Computed properties of NbVInC (P-3m1)

The starting structure is a calculated one, made by putting other elements into a structure from the Materials Project or the Crystallography Open Database and relaxing it with the learned potential PET-OMat.

Method
r2SCAN: meta-GGA DFT (our DFT code), gave the structure
PBEsol: plane-wave DFT (our DFT code), relaxed for itself
PET-OMAD-S: machine-learned potential, relaxed for itself
HSE06: hybrid DFT (our DFT code), relaxed for itself

Computing times, on virtual CPUs of a shared AMD EPYC server
Method | k-points | One run
r2SCAN (our DFT code) | 13×13×3 | 55 s on 1 CPU
r2SCAN (VASP) | 13×13×3 | not given
PBEsol (our DFT code) | 13×13×3 | 34 s on 1 CPU
OFR2 (VASP) | 13×13×3 | not given
r2SCAN+SOC (our DFT code) | 13×13×3 | 67 s on 2 CPUs
HSE06 (our DFT code) | 12×12×3 | 1.8 min on 6 CPUs
PET-OMAD-S | n/a | under 1 s on 1 CPU
One run is the wall time to compute the 8-atom cell from scratch, at fixed geometry with those k-points, plus any analysis of its bands, orbitals and charges, which differs between methods.

The formation energy's elemental references include diamond-cubic C. HSE06 tends to make a metal's bands too wide and its moments too large, so a GGA is often nearer to measurement. The density of states is a broadened average over interpolated bands, and can be 20% or more from the value at the Fermi level itself. The k-mesh alone can make changes of about 3% in the density of states, so its trend here is hardly resolved.

Structure
The crystal is trigonal, P-3m1 (No. 164), with a = 3.123 Å, c = 13.875 Å. Its sites are C 1a (0, 0, 0), 1b (0, 0, 1/2); V 2d (1/3, 2/3, 0.4303); Nb 2d (1/3, 2/3, 0.0879); In 2d (2/3, 1/3, 0.2642).

Stability
At 0 K, PBEsol finds no imaginary vibration at the zone centre.

Properties
Method | Formation energy (eV/atom) | Bulk modulus (GPa) | Density of states within 0.4 eV of E_F (states/eV per atom) | Shear modulus (GPa)
r2SCAN | −0.492 | n/a | 0.56 | n/a
PBEsol | −0.457 | 160 | 0.58 | 100
PET-OMAD-S | −0.455 | 148 | n/a | 89
HSE06 | −0.507 | 164 | 0.41 | 110